Relaxed structures: Hf3ZrN4

In Hf3ZrN4, every Zr atom was replaced by Ti, Cr or In. Each began in the structure of Hf3ZrN4, and the atoms and the lattice relaxed within its symmetry.

Hf3TiN4 (Pm-3m), relaxed in PBEsol (GPAW):
{"group": "Pm-3m", "cell": {"a": 4.45}, "sites": [["Hf", "3c", 0, 0.5, 0.5], ["N", "1b", 0.5, 0.5, 0.5], ["N", "3d", 0, 0, 0.5], ["Ti", "1a", 0, 0, 0]]}

Hf3CrN4 (Pm-3m), spin-polarized, relaxed in PBEsol (GPAW):
{"group": "Pm-3m", "cell": {"a": 4.446}, "sites": [["Cr", "1a", 0, 0, 0], ["Hf", "3c", 0, 0.5, 0.5], ["N", "1b", 0.5, 0.5, 0.5], ["N", "3d", 0, 0, 0.5]]}

Hf3InN4 (Pm-3m), relaxed in PBEsol (GPAW):
{"group": "Pm-3m", "cell": {"a": 4.56}, "sites": [["Hf", "3c", 0, 0.5, 0.5], ["In", "1a", 0, 0, 0], ["N", "1b", 0.5, 0.5, 0.5], ["N", "3d", 0, 0, 0.5]]}

Hf3TiN4 (Pm-3m), held on the lattice of Hf3ZrN4, relaxed in PBEsol (GPAW):
{"group": "Pm-3m", "cell": {"a": 4.516}, "sites": [["Hf", "3c", 0, 0.5, 0.5], ["N", "1b", 0.5, 0.5, 0.5], ["N", "3d", 0, 0, 0.5], ["Ti", "1a", 0, 0, 0]]}
